Hexagonal CaCuIn from first principles

The starting structure is a calculated one from the Alexandria database (agm002203485).

How was it computed?
The geometry is from r2SCAN (our DFT code, 500 eV cutoff) under symmetry constraints. Single-point runs followed with the hybrid HSE06 (our DFT code). Values from PBEsol (our DFT code) and the machine-learned potential PET-OMat-S follow a separate relaxation.

Computing times, on virtual CPUs of a shared AMD EPYC server
Method | k-points | One run
r2SCAN (our DFT code) | 5×5×7 | 52 s on 1 CPU
r2SCAN (VASP) | 5×5×7 | not given
PBEsol (our DFT code) | 5×5×7 | 32 s on 1 CPU
r2SCAN+SOC (our DFT code) | 5×5×7 | 69 s on 2 CPUs
TM (VASP) | 5×5×7 | not given
r2SCAN-L (VASP) | 5×5×7 | not given
HSE06 (our DFT code) | 5×5×7 | 67 s on 6 CPUs
PET-OMat-S | n/a | under 1 s on 1 CPU
One run is the wall time to compute the 9-atom cell from scratch, at fixed geometry with those k-points, plus any analysis of its bands, orbitals and charges, which differs between methods.

HSE06 tends to make a metal's bands too wide and its moments too large, so a GGA is often nearer to measurement. The density of states is a broadened average over interpolated bands, and can be 20% or more from the value at the Fermi level itself.

Where are the atoms?
The crystal is hexagonal (P-62m). Its primitive cell in extended XYZ format, in Å:
9
Lattice="7.4132 0 0 -3.7066 6.42 0 0 0 4.1588" pbc="T T T"
Ca -2.187 3.789 0
Ca 4.375 0 0
Ca 1.519 2.631 0
Cu 0 0 0
Cu 3.707 2.14 2.079
Cu 0 4.28 2.079
In -0.924 1.6 2.079
In 1.848 0 2.079
In 2.783 4.82 2.079

What does the calculation predict?
Property | r2SCAN | HSE06 | PBEsol | PET-OMat-S
Formation energy (eV/atom) | −0.335 | n/a | −0.302 | −0.299
Volume per atom (Å³) | 21.99 | n/a | 21.35 | 22.49
Bulk modulus (GPa) | n/a | n/a | 57 | 49
Density of states at E_F (states/eV per atom) | 0.52 | 0.43 | 0.54 | n/a
Highest phonon at Γ (cm⁻¹) | n/a | n/a | 188 | 174

It has no band gap in r2SCAN. It has none in HSE06 either.

What is known of its stability?
At 0 K, PBEsol finds no imaginary vibration at the zone centre.